Relaxed structures: AlGaPAs

Films of AlGaPAs with (010) faces were cut to different thicknesses. Each has the bulk's composition, and bare surfaces. Indices refer to the conventional cell of the ordered crystal (Pmc21). The in-plane lattice was held at the bulk's, and all atoms relaxed.

The (010) surface of AlGaPAs (Pmc21), 6.8 Å film, relaxed in PBEsol (VASP):
8
Lattice="6.4582 0 0 0 3.9225 0 0 0 17.5093" pbc="T T F"
As 0.781 1.961 6.241
Ga 2.99 1.961 7.074
Al 0.136 0 7.56
P 4.152 0 7.654
P 0.923 0 9.855
Al 3.365 0 9.949
Ga 6.219 1.961 10.435
As 4.01 1.961 11.269

The (010) surface of AlGaPAs (Pmc21), 13.6 Å film, relaxed in PBEsol (VASP):
16
Lattice="6.4582 0 0 0 3.9225 0 0 0 24.2991" pbc="T T F"
As 0.712 1.961 6.246
Ga 2.919 1.961 7.055
Al 0.088 0 7.582
P 4.103 0 7.626
P 0.853 0 9.844
Al 3.236 0 9.87
Ga 0.104 1.961 10.945
As 4.105 1.961 11.026
As 0.875 1.961 13.273
Ga 3.334 1.961 13.354
Al 0.007 0 14.429
P 4.082 0 14.455
P 0.873 0 16.673
Al 3.317 0 16.717
Ga 6.148 1.961 17.245
As 3.941 1.961 18.053

The (010) surface of AlGaPAs (Pmc21), 20.4 Å film, relaxed in PBEsol (VASP):
24
Lattice="6.4582 0 0 0 3.9225 0 0 0 31.089" pbc="T T F"
As 0.69 1.961 6.247
Ga 2.898 1.961 7.051
Al 0.069 0 7.584
P 4.082 0 7.622
P 0.833 0 9.847
Al 3.215 0 9.865
Ga 0.091 1.961 10.954
As 4.089 1.961 11.018
As 0.847 1.961 13.283
Ga 3.298 1.961 13.335
P 4.074 0 14.425
Al 6.453 0 14.455
Al 3.224 0 16.634
P 0.845 0 16.664
Ga 0.069 1.961 17.754
As 4.076 1.961 17.806
As 0.86 1.961 20.071
Ga 3.32 1.961 20.135
P 4.062 0 21.242
Al 6.444 0 21.224
P 0.853 0 23.467
Al 3.298 0 23.505
Ga 6.127 1.961 24.038
As 3.919 1.961 24.842
